Zr2Nb4C3N3 (P3m1)

This crystal was derived from Ta2Nb4C3N3 (P3m1; itself made from NbN by substitution) by replacing Ta by Zr.

We optimised the atoms and lattice with plane-wave PBE in GPAW, keeping the symmetry. For comparison we relaxed it with the machine-learned potential MACE-MPA-0 and LDA (VASP).

Computing times, on virtual CPUs of a shared server
Method | k-points | One run
PBE (GPAW) | 11×11×2 | 2.5 min on 8 CPUs
LDA (VASP) | 11×11×2 | not given
r2SCAN (VASP) | 11×11×2 | not given
MACE-MPA-0 | n/a | under 1 s on 1 CPU
One run is the wall time to compute the 12-atom cell from scratch, at fixed geometry with those k-points, plus any analysis of its bands, orbitals and charges, which differs between methods.

The density of states is a broadened average over interpolated bands, and can be 20% or more from the value at the Fermi level itself. The formation energy's elemental references include diamond-cubic C.

Method | Formation energy (eV/atom) | Volume per atom (Å³) | Bulk modulus (GPa) | Density of states within 0.4 eV of E_F (states/eV per atom)
PBE | −0.989 | 11.40 | n/a | 0.30
MACE-MPA-0 | −0.927 | 11.51 | 297 | n/a
LDA | −1.136 | 11.14 | n/a | 0.29

It has no band gap in PBE, and the states at the Fermi level are mainly Nb d.

At 0 K, MACE-MPA-0 finds no imaginary vibration in a supercell of 48 atoms.

Trigonal, P3m1 (No. 156), with a = 3.106 Å, c = 16.370 Å
C 1a (0, 0, 0.0009), 1a (0, 0, 0.5026), 1a (0, 0, 0.6637)
N 1a (0, 0, 0.1674), 1a (0, 0, 0.3277), 1a (0, 0, 0.8373)
Nb 1c (2/3, 1/3, 0.2491), 1b (1/3, 2/3, 0.0804), 1c (2/3, 1/3, 0.5840), 1c (2/3, 1/3, 0.9190)
Zr 1b (1/3, 2/3, 0.4204), 1b (1/3, 2/3, 0.7476)